Relaxed structures: Nb2Se5

In Nb2Se5, a fraction x of the Nb atoms was replaced by V. Every composition used one cell of 14 atoms with 4 of these sites, and the atoms and the lattice relaxed.

Nb2Se5 (C2/c), relaxed in PBEsol (our DFT code):
{"group": "C2/c", "cell": {"a": 15.469, "b": 6.481, "c": 6.579, "beta": 103.2}, "sites": [["Nb", "8f", 0.1479, 0.2592, 0.3192], ["Se", "4e", 0, 0.0795, 0.25], ["Se", "8f", 0.1107, 0.4096, 0.9471], ["Se", "8f", 0.1934, 0.1148, 0.6846]]}

Nb2Se5 (C2/c), relaxed in HSE06 (our DFT code):
{"group": "C2/c", "cell": {"a": 15.642, "b": 6.631, "c": 7.016, "beta": 104.81}, "sites": [["Nb", "8f", 0.1433, 0.2836, 0.3491], ["Se", "4e", 0, 0.0904, 0.25], ["Se", "8f", 0.1004, 0.4156, 0.974], ["Se", "8f", 0.2009, 0.0964, 0.6576]]}

Nb2Se5 (C2/c), relaxed in HSE12s (our DFT code):
{"group": "C2/c", "cell": {"a": 15.623, "b": 6.608, "c": 6.997, "beta": 104.81}, "sites": [["Nb", "8f", 0.1433, 0.2837, 0.3475], ["Se", "4e", 0, 0.0895, 0.25], ["Se", "8f", 0.1004, 0.4148, 0.973], ["Se", "8f", 0.2007, 0.0961, 0.6569]]}

Nb2Se5 (C2/c), relaxed in rev-vdW-DF2 (CP2K):
{"group": "C2/c", "cell": {"a": 15.632, "b": 6.599, "c": 6.759, "beta": 103.51}, "sites": [["Nb", "8f", 0.1466, 0.2666, 0.3275], ["Se", "4e", 0, 0.0758, 0.25], ["Se", "8f", 0.1048, 0.4101, 0.9511], ["Se", "8f", 0.1953, 0.11, 0.6789]]}

NbVSe5 (C2), relaxed in r2SCAN (our DFT code):
{"group": "C2", "cell": {"a": 15.249, "b": 6.538, "c": 6.732, "beta": 103.98}, "sites": [["Nb", "4c", 0.1452, 0.7234, 0.5896], ["Se", "2a", 0, 0.1081, 0], ["Se", "2b", 0, 0.9278, 0.5], ["Se", "4c", 0.1014, 0.5734, 0.2088], ["Se", "4c", 0.1027, 0.4093, 0.7205], ["Se", "4c", 0.1946, 0.1042, 0.4105], ["Se", "4c", 0.2013, 0.8957, 0.9223], ["V", "4c", 0.1461, 0.2762, 0.0921]]}

NbVSe5 (C2), relaxed in HSE06 (our DFT code):
{"group": "C2", "cell": {"a": 15.169, "b": 6.6, "c": 6.841, "beta": 104.79}, "sites": [["Nb", "4c", 0.1446, 0.7158, 0.6024], ["Se", "2a", 0, 0.1116, 0], ["Se", "2b", 0, 0.9203, 0.5], ["Se", "4c", 0.0994, 0.5698, 0.2181], ["Se", "4c", 0.1007, 0.4114, 0.731], ["Se", "4c", 0.1958, 0.105, 0.4058], ["Se", "4c", 0.204, 0.8967, 0.9172], ["V", "4c", 0.1438, 0.2855, 0.1023]]}

NbVSe5 (C2), relaxed in HSE12s (our DFT code):
{"group": "C2", "cell": {"a": 15.955, "b": 6.279, "c": 6.381, "beta": 100.76}, "sites": [["Nb", "4c", 0.1424, 0.7436, 0.0226], ["Se", "2a", 0, 0.8965, 0], ["Se", "2b", 0, 0.1571, 0.5], ["Se", "4c", 0.1301, 0.3816, 0.158], ["Se", "4c", 0.1325, 0.6073, 0.6566], ["Se", "4c", 0.1873, 0.1284, 0.9155], ["Se", "4c", 0.1913, 0.8662, 0.4226], ["V", "4c", 0.1458, 0.2461, 0.5278]]}

NbVSe5 (C2), relaxed in rev-vdW-DF2 (CP2K):
{"group": "C2", "cell": {"a": 15.341, "b": 6.426, "c": 6.535, "beta": 103.92}, "sites": [["Nb", "4c", 0.1417, 0.7306, 0.559], ["Se", "2a", 0, 0.1203, 0], ["Se", "2b", 0, 0.9532, 0.5], ["Se", "4c", 0.1082, 0.5856, 0.1793], ["Se", "4c", 0.1119, 0.3919, 0.6952], ["Se", "4c", 0.1932, 0.1121, 0.4234], ["Se", "4c", 0.1946, 0.8879, 0.9332], ["V", "4c", 0.1531, 0.2552, 0.0726]]}

NbV3Se10 (P1), relaxed in r2SCAN (our DFT code):
14
Lattice="7.5736 -3.1352 0.1521 7.6218 3.2235 0.1424 -1.5763 -0.0221 6.2624" pbc="T T T"
Se 5.827 -0.539 0.465
Se 2.679 0.739 1.217
V 5.062 1.508 1.188
Se 7.191 2.487 1.788
V 9.392 1.609 2.218
Se 11.731 0.781 2.282
Se 8.599 -0.478 2.911
Se 5.028 0.557 3.596
V 4.268 -1.466 4.317
Se 1.907 -0.712 4.283
Se 6.34 -2.624 4.791
Nb 8.502 -1.441 5.291
Se 11 -0.674 5.433
Se 7.809 0.715 6.119

V2Se5 (C2/c), spin-polarized, relaxed in r2SCAN (our DFT code) (doubtful):
{"group": "C2/c", "cell": {"a": 16.087, "b": 6.217, "c": 6.269, "beta": 103.4}, "sites": [["Se", "4e", 0, 0.176, 0.25], ["Se", "8f", 0.113, 0.3608, 0.8486], ["Se", "8f", 0.1954, 0.1302, 0.6674], ["V", "8f", 0.1436, 0.251, 0.2574]]}

V2Se5 (C2/c), spin-polarized, relaxed in HSE06 (our DFT code) (doubtful):
{"group": "C2/c", "cell": {"a": 16.124, "b": 6.209, "c": 6.259, "beta": 103.51}, "sites": [["Se", "4e", 0, 0.1785, 0.25], ["Se", "8f", 0.1127, 0.3583, 0.8419], ["Se", "8f", 0.1955, 0.1315, 0.6662], ["V", "8f", 0.1435, 0.2506, 0.2539]]}

V2Se5 (C2/c), spin-polarized, relaxed in HSE12s (our DFT code) (doubtful):
{"group": "C2/c", "cell": {"a": 16.183, "b": 6.225, "c": 6.275, "beta": 103.32}, "sites": [["Se", "4e", 0, 0.1748, 0.25], ["Se", "8f", 0.1128, 0.3581, 0.8405], ["Se", "8f", 0.1951, 0.1326, 0.6671], ["V", "8f", 0.1439, 0.251, 0.2529]]}
